Relaxed structures: ScNiSb

In ScNiSb, every Sc atom was replaced by Ti, Y or Lu. Each began in the structure of ScNiSb, and the atoms and the lattice relaxed within its symmetry.

LuNiSb (F-43m), held on the lattice of ScNiSb, spin-polarized, relaxed in PBEsol (VASP):
{"group": "F-43m", "cell": {"a": 6.037}, "sites": [["Lu", "4b", 0, 0, 0.5], ["Ni", "4d", 0.25, 0.25, 0.75], ["Sb", "4a", 0, 0, 0]]}
